WPI (P63mc)

The starting structure is that of WSe2 (P6_3/mmc), with Se replaced by equal parts of P and I in one ordered arrangement.

Method
PBE+D3(BJ): plane-wave DFT (VASP), gave the structure
r2SCAN+rVV10: meta-GGA DFT (our DFT code), relaxed for itself

Computing times, on virtual CPUs of a shared Intel Xeon (Granite Rapids) server
Method | k-points | One run
PBE+D3(BJ) (VASP) | 12×12×3 | not given
r2SCAN+rVV10 (our DFT code) | 12×12×3 | 1.9 min on 2 CPUs
One run is the wall time to compute the 6-atom cell from scratch, at fixed geometry with those k-points, plus any analysis of its bands, orbitals and charges, which differs between methods.

The density of states is a broadened average over interpolated bands, and can be 20% or more from the value at the Fermi level itself. The formation energy's elemental references include the I2 molecule and orthorhombic P.

Properties
Property | PBE+D3(BJ) | r2SCAN+rVV10
Formation energy (eV/atom) | 0.013 | n/a
Volume per atom (Å³) | 19.95 | 20.88
Density of states at E_F (states/eV per atom) | 0.22 | 0.24

It has no band gap in PBE+D3(BJ), and the states at the Fermi level are mainly W d.

Stability
At 0 K, PBE+D3(BJ) in our DFT code finds no imaginary vibration at the zone centre.

Structure
The crystal is hexagonal (P63mc). Its primitive cell in fractional coordinates:
a, b, c = 3.335, 3.335, 12.43 Å; α, β, γ = 90°, 90°, 120°
P 0.3333 0.6667 0.6158
P 0.6667 0.3333 0.1158
I 0.3333 0.6667 0.8983
I 0.6667 0.3333 0.3983
W 0.6667 0.3333 0.7359
W 0.3333 0.6667 0.2359